Trigonal Cu3ISn2N from first principles

Cu3ISn2N was built from Ni3ISn2N (R3m; itself made from Co3Sn2S2 by substitution) by replacing Ni by Cu.

Structure relaxed by PBEsol in the program VASP.

Computing times, on virtual CPUs of a shared server
Method | k-points | One run
PBEsol (VASP) | 9×9×9 | 2.8 min on 4 CPUs
One run is the wall time to compute the 7-atom cell from scratch, at fixed geometry with those k-points, plus any analysis of its bands, orbitals and charges, which differs between methods.

An atom moved by 1.2 Å as the cell relaxed, so its bonds may not be those that it was built with. A machine-learned potential finds that this structure, once disturbed, distorts and gains at least 73 meV per atom. The density of states is a broadened average over interpolated bands, and can be 20% or more from the value at the Fermi level itself. The formation energy's elemental references include the I2 molecule.

{"space_group": "R3m (No. 160, hexagonal axes)", "abc_angstrom": [5.738, 5.738, 14.054], "angles": [90, 90, 120], "sites": [["N", "3a", 0, 0, 0.769], ["Cu", "9b", 0.2781, 0.139, 0.1084], ["Sn", "3a", 0, 0, 0.6122], ["Sn", "3a", 0, 0, 0.9284], ["I", "3a", 0, 0, 0.3652]]}

In PBEsol it is unstable against its elements.

Property | PBEsol
Formation energy (eV/atom) | 0.250
Volume per atom (Å³) | 19.09
Density of states at E_F (states/eV per atom) | 0.37

It has no band gap in PBEsol. The machine-learned potential SevenNet-l3i5 has no result, as it relaxes the crystal to another structure.